Trigonal Sc3Rh2Au from first principles

This crystal was modelled from ScRh (Pm-3m) by replacing 33.3% of the Rh by Au in an ordered pattern.

Structure relaxed by PBEsol in the program VASP. Relaxed separately: the machine-learned potential PET-OMAD-S and rSCAN (VASP).

Computing times, on virtual CPUs of a shared Intel Xeon server
Method | k-points | One run
PBEsol (VASP) | 9×9×6 | 1.7 min on 1 CPU
rSCAN (VASP) | 9×9×6 | 2.8 min on 2 CPUs
PET-OMAD-S | n/a | under 1 s on 1 CPU
One run is the wall time to compute the 6-atom cell from scratch, at fixed geometry with those k-points, plus any analysis of its bands, orbitals and charges, which differs between methods.

The thermal expansion is from quasi-harmonic theory to first order, for the perfect crystal. Against 85 measured crystals, PBEsol's mean coefficient was typically 8% off in insulators and 12% in metals, mostly too low, and one time in ten a quarter off or more. The phonons were computed in supercells, with k-meshes of their own and a smearing of 0.3 eV. The learned potential's expansion is only a rough guide: typically 10% off PBEsol's, and at times a third or more. A metal's electrons add a small part, which the learned potential leaves out. The heat capacity is that of harmonic phonons and any free electrons at the static lattice, with the work of expansion. Against 97 measured crystals, PBEsol's heat capacity was typically 1.5% off, and one time in ten 5% or more.

Trigonal, P-3m1 (No. 164), with a = 4.586 Å, c = 5.652 Å
Sc 2d (1/3, 2/3, 0.179), 1b (0, 0, 1/2)
Au 1a (0, 0, 0)
Rh 2d (2/3, 1/3, 0.337)

Property | PBEsol | PET-OMAD-S | rSCAN
Formation energy (eV/atom) | −0.884 | −0.904 | n/a
Volume per atom (Å³) | 17.15 | 17.03 | 17.58
Mean linear thermal expansion coefficient at 300 K (10⁻⁶/K) | 11.0 | 12.7 | n/a
Heat capacity at constant pressure at 300 K (J/(K·mol of atoms)) | 24.6 | 24.3 | n/a

It has no band gap in PBEsol, and the states at the Fermi level are mainly Sc d and Rh d.

At 0 K, PBEsol finds no imaginary vibration at the zone centre. Its PBEsol energy of mixing from ScRh and ScAu in the Pm-3m structure is +54 meV/atom.